Tetragonal Li2SnBr4Cl2 from first principles

Li2SnBr4Cl2 was built from K2SnBr6 (Fm-3m) by replacing K by Rb, then replacing 33.3% of the Br by Cl in an ordered pattern, then replacing Rb by Li.

Method
PBEsol: plane-wave DFT (VASP), gave the structure
HSE06: hybrid DFT (VASP), at the PBEsol geometry
MACE-MPA-0: machine-learned potential, relaxed for itself

Computing times, on virtual CPUs of a shared server
Method | k-points | One run
PBEsol (VASP) | 4×4×4 | 75 s on 1 CPU
r2SCAN (VASP) | 4×4×4 | 2.5 min on 1 CPU
HSE06 (VASP) | 2×2×2 | 2.3 min on 1 CPU
MACE-MPA-0 | n/a | under 1 s on 1 CPU
One run is the wall time to compute the 9-atom cell from scratch, at fixed geometry with those k-points, plus any analysis of its bands, orbitals and charges, which differs between methods.

A machine-learned potential finds that this structure, once disturbed, distorts and gains at least 198 meV per atom. The formation energy's elemental references include the Br2 molecule.

Structure
The crystal is tetragonal (I4/mmm). Its primitive cell in extended XYZ format, in Å:
9
Lattice="0 5.2748 4.5613 5.2748 0 4.5613 5.2748 5.2748 0" pbc="T T T"
Li 7.912 7.912 6.842
Li 2.637 2.637 2.281
Cl 5.275 5.275 2.409
Cl 5.275 5.275 6.714
Br 2.605 5.275 4.561
Br 5.275 2.605 4.561
Br 7.945 5.275 4.561
Br 5.275 7.945 4.561
Sn 0 0 0

Sn has 4 Br at 2.61 and 2 Cl at 2.41 Å.

Properties
Band gap (eV): PBEsol gives 1.38, HSE06 gives 2.60
Formation energy (eV/atom): PBEsol gives −1.049, MACE-MPA-0 gives −1.078
Volume per atom (Å³): PBEsol gives 28.20, MACE-MPA-0 gives 31.00
Harmonic-mean electron mass (m_e): PBEsol gives 0.301
Long-wavelength refractive index: PBEsol gives 1.91
Highest TO phonon at Γ (cm⁻¹): PBEsol gives 321, MACE-MPA-0 gives 304

In PBEsol the gap is direct; the valence edge is mainly Cl p and Br p; the conduction edge is mainly Sn s and Br p.

Stability
At 0 K, PBEsol finds it unstable, with imaginary vibration at the zone centre (down to 180i cm⁻¹).